Relaxed structures: YBiIn2O6

In YBiIn2O6, every Y atom was replaced by Sc or La. Each began in the structure of YBiIn2O6, and the atoms and the lattice relaxed within its symmetry.

YBiIn2O6 (P-6m2), unstable to distortion according to a learned potential, relaxed in HSE06 (VASP):
{"group": "P-6m2", "cell": {"a": 3.664, "c": 25.162}, "sites": [["Bi", "2g", 0, 0, 0.1285], ["In", "1c", "1/3", "2/3", 0], ["In", "1d", "1/3", "2/3", 0.5], ["In", "2i", "2/3", "1/3", 0.2572], ["O", "1a", 0, 0, 0], ["O", "1b", 0, 0, 0.5], ["O", "2g", 0, 0, 0.2584], ["O", "2h", "1/3", "2/3", 0.0845], ["O", "2h", "1/3", "2/3", 0.4164], ["O", "2i", "2/3", "1/3", 0.1727], ["O", "2i", "2/3", "1/3", 0.3407], ["Y", "2g", 0, 0, 0.3785]]}

YBiIn2O6 (P-6m2), unstable to distortion according to a learned potential, relaxed in PBEsol (VASP):
{"group": "P-6m2", "cell": {"a": 3.67, "c": 25.027}, "sites": [["Bi", "2g", 0, 0, 0.1289], ["In", "1c", "1/3", "2/3", 0], ["In", "1d", "1/3", "2/3", 0.5], ["In", "2i", "2/3", "1/3", 0.2579], ["O", "1a", 0, 0, 0], ["O", "1b", 0, 0, 0.5], ["O", "2g", 0, 0, 0.2598], ["O", "2h", "1/3", "2/3", 0.0847], ["O", "2h", "1/3", "2/3", 0.4161], ["O", "2i", "2/3", "1/3", 0.1731], ["O", "2i", "2/3", "1/3", 0.3417], ["Y", "2g", 0, 0, 0.3788]]}

YBiIn2O6 (P-6m2), unstable to distortion according to a learned potential, relaxed in r2SCAN (VASP):
{"group": "P-6m2", "cell": {"a": 3.676, "c": 25.167}, "sites": [["Bi", "2g", 0, 0, 0.1286], ["In", "1c", "1/3", "2/3", 0], ["In", "1d", "1/3", "2/3", 0.5], ["In", "2i", "2/3", "1/3", 0.2572], ["O", "1a", 0, 0, 0], ["O", "1b", 0, 0, 0.5], ["O", "2g", 0, 0, 0.2587], ["O", "2h", "1/3", "2/3", 0.0844], ["O", "2h", "1/3", "2/3", 0.4164], ["O", "2i", "2/3", "1/3", 0.1728], ["O", "2i", "2/3", "1/3", 0.3408], ["Y", "2g", 0, 0, 0.3785]]}

ScBiIn2O6 (P-6m2), unstable to distortion according to a learned potential, relaxed in PBEsol (VASP):
{"group": "P-6m2", "cell": {"a": 3.591, "c": 25.073}, "sites": [["Bi", "2g", 0, 0, 0.1319], ["In", "1c", "1/3", "2/3", 0], ["In", "1d", "1/3", "2/3", 0.5], ["In", "2i", "2/3", "1/3", 0.264], ["O", "1a", 0, 0, 0], ["O", "1b", 0, 0, 0.5], ["O", "2g", 0, 0, 0.2662], ["O", "2h", "1/3", "2/3", 0.0855], ["O", "2h", "1/3", "2/3", 0.4156], ["O", "2i", "2/3", "1/3", 0.1784], ["O", "2i", "2/3", "1/3", 0.3482], ["Sc", "2g", 0, 0, 0.3817]]}

ScBiIn2O6 (P-6m2), unstable to distortion according to a learned potential, relaxed in r2SCAN (VASP):
{"group": "P-6m2", "cell": {"a": 3.596, "c": 25.214}, "sites": [["Bi", "2g", 0, 0, 0.1316], ["In", "1c", "1/3", "2/3", 0], ["In", "1d", "1/3", "2/3", 0.5], ["In", "2i", "2/3", "1/3", 0.2633], ["O", "1a", 0, 0, 0], ["O", "1b", 0, 0, 0.5], ["O", "2g", 0, 0, 0.2649], ["O", "2h", "1/3", "2/3", 0.0852], ["O", "2h", "1/3", "2/3", 0.4159], ["O", "2i", "2/3", "1/3", 0.1781], ["O", "2i", "2/3", "1/3", 0.3473], ["Sc", "2g", 0, 0, 0.3815]]}

LaBiIn2O6 (P-6m2), unstable to distortion according to a learned potential, relaxed in PBEsol (VASP):
{"group": "P-6m2", "cell": {"a": 3.773, "c": 24.872}, "sites": [["Bi", "2g", 0, 0, 0.1252], ["In", "1c", "1/3", "2/3", 0], ["In", "1d", "1/3", "2/3", 0.5], ["In", "2i", "2/3", "1/3", 0.2504], ["La", "2g", 0, 0, 0.3752], ["O", "1a", 0, 0, 0], ["O", "1b", 0, 0, 0.5], ["O", "2g", 0, 0, 0.251], ["O", "2h", "1/3", "2/3", 0.084], ["O", "2h", "1/3", "2/3", 0.416], ["O", "2i", "2/3", "1/3", 0.1663], ["O", "2i", "2/3", "1/3", 0.3344]]}

LaBiIn2O6 (P-6m2), unstable to distortion according to a learned potential, relaxed in r2SCAN (VASP):
{"group": "P-6m2", "cell": {"a": 3.779, "c": 25.059}, "sites": [["Bi", "2g", 0, 0, 0.1249], ["In", "1c", "1/3", "2/3", 0], ["In", "1d", "1/3", "2/3", 0.5], ["In", "2i", "2/3", "1/3", 0.2498], ["La", "2g", 0, 0, 0.3749], ["O", "1a", 0, 0, 0], ["O", "1b", 0, 0, 0.5], ["O", "2g", 0, 0, 0.2504], ["O", "2h", "1/3", "2/3", 0.0836], ["O", "2h", "1/3", "2/3", 0.4165], ["O", "2i", "2/3", "1/3", 0.1661], ["O", "2i", "2/3", "1/3", 0.3333]]}

ScBiIn2O6 (P-6m2), held on the lattice of YBiIn2O6, relaxed in HSE06 (VASP):
{"group": "P-6m2", "cell": {"a": 3.664, "c": 25.159}, "sites": [["Bi", "2g", 0, 0, 0.1314], ["In", "1c", "1/3", "2/3", 0], ["In", "1d", "1/3", "2/3", 0.5], ["In", "2i", "2/3", "1/3", 0.263], ["O", "1a", 0, 0, 0], ["O", "1b", 0, 0, 0.5], ["O", "2g", 0, 0, 0.2647], ["O", "2h", "1/3", "2/3", 0.0859], ["O", "2h", "1/3", "2/3", 0.4156], ["O", "2i", "2/3", "1/3", 0.1771], ["O", "2i", "2/3", "1/3", 0.3472], ["Sc", "2g", 0, 0, 0.3813]]}

ScBiIn2O6 (P-6m2), held on the lattice of YBiIn2O6, relaxed in PBEsol (VASP):
{"group": "P-6m2", "cell": {"a": 3.67, "c": 25.027}, "sites": [["Bi", "2g", 0, 0, 0.1319], ["In", "1c", "1/3", "2/3", 0], ["In", "1d", "1/3", "2/3", 0.5], ["In", "2i", "2/3", "1/3", 0.2641], ["O", "1a", 0, 0, 0], ["O", "1b", 0, 0, 0.5], ["O", "2g", 0, 0, 0.2667], ["O", "2h", "1/3", "2/3", 0.0861], ["O", "2h", "1/3", "2/3", 0.4152], ["O", "2i", "2/3", "1/3", 0.1778], ["O", "2i", "2/3", "1/3", 0.3486], ["Sc", "2g", 0, 0, 0.3817]]}

ScBiIn2O6 (P-6m2), held on the lattice of YBiIn2O6, relaxed in r2SCAN (VASP):
{"group": "P-6m2", "cell": {"a": 3.676, "c": 25.169}, "sites": [["Bi", "2g", 0, 0, 0.1316], ["In", "1c", "1/3", "2/3", 0], ["In", "1d", "1/3", "2/3", 0.5], ["In", "2i", "2/3", "1/3", 0.2633], ["O", "1a", 0, 0, 0], ["O", "1b", 0, 0, 0.5], ["O", "2g", 0, 0, 0.2653], ["O", "2h", "1/3", "2/3", 0.0858], ["O", "2h", "1/3", "2/3", 0.4155], ["O", "2i", "2/3", "1/3", 0.1774], ["O", "2i", "2/3", "1/3", 0.3476], ["Sc", "2g", 0, 0, 0.3814]]}
